Computed properties of Cd6Zn4S6Te3Se (P1)

This crystal was modelled from Cd3Zn2S3Se2 (Cm; itself made from CdS by substitution) by replacing 75% of the Se by Te in an ordered pattern.

Method
The geometry is from PBEsol (VASP, 450 eV cutoff). Single-point runs followed with the hybrid HSEsol (VASP).

Computing times, on virtual CPUs of a shared server
Method | k-points | One run
PBEsol (VASP) | 3×3×2 | 5.6 min on 2 CPUs
HSEsol (VASP) | 2×2×1 | 7.1 min on 6 CPUs
One run is the wall time to compute the 20-atom cell from scratch, at fixed geometry with those k-points, plus any analysis of its bands, orbitals and charges, which differs between methods.

Spin-orbit coupling is left out of the properties listed below, though the crystal holds Te. The formation energy's elemental references include the S8 molecule.

Properties
Band gap (eV): PBEsol gives 0.74, HSEsol gives 1.69
Formation energy (eV/atom): PBEsol gives −0.560
Volume per atom (Å³): PBEsol gives 25.16

In PBEsol the gap is direct in this ordered cell; the valence edge is mainly Te p and S p; the conduction edge is mainly Cd s, S s and Zn s.

Stability
At 0 K, the machine-learned potential PET-OMAD-S finds no imaginary vibration in a supercell of 80 atoms.

Structure
The crystal is triclinic (P1). Its primitive cell in POSCAR format:
Cd6Zn4S6Te3Se
1.0
-3.2816 -2.0774 -5.9379
-0.0024 -8.3018 -0.0014
-6.9194 2.0744 5.9489
S Zn Te Se Cd
6 4 3 1 6
Direct
0.7587 0.0068 0.7777
0.7649 0.5024 0.7822
0.3381 0.9106 0.9672
0.3396 0.4043 0.9699
0.9358 0.2938 0.1179
0.9363 0.7962 0.1149
0.0053 0.4991 0.0046
0.0008 0.0003 0.9997
0.6129 0.3889 0.1743
0.6144 0.8905 0.1704
0.5654 0.6934 0.3316
0.5706 0.1892 0.3354
0.1595 0.5991 0.5552
0.156 0.0994 0.5543
0.1691 0.8102 0.3682
0.1728 0.2889 0.3697
0.7847 0.7099 0.6277
0.801 0.2072 0.6261
0.4012 0.1055 0.8186
0.4129 0.6044 0.8344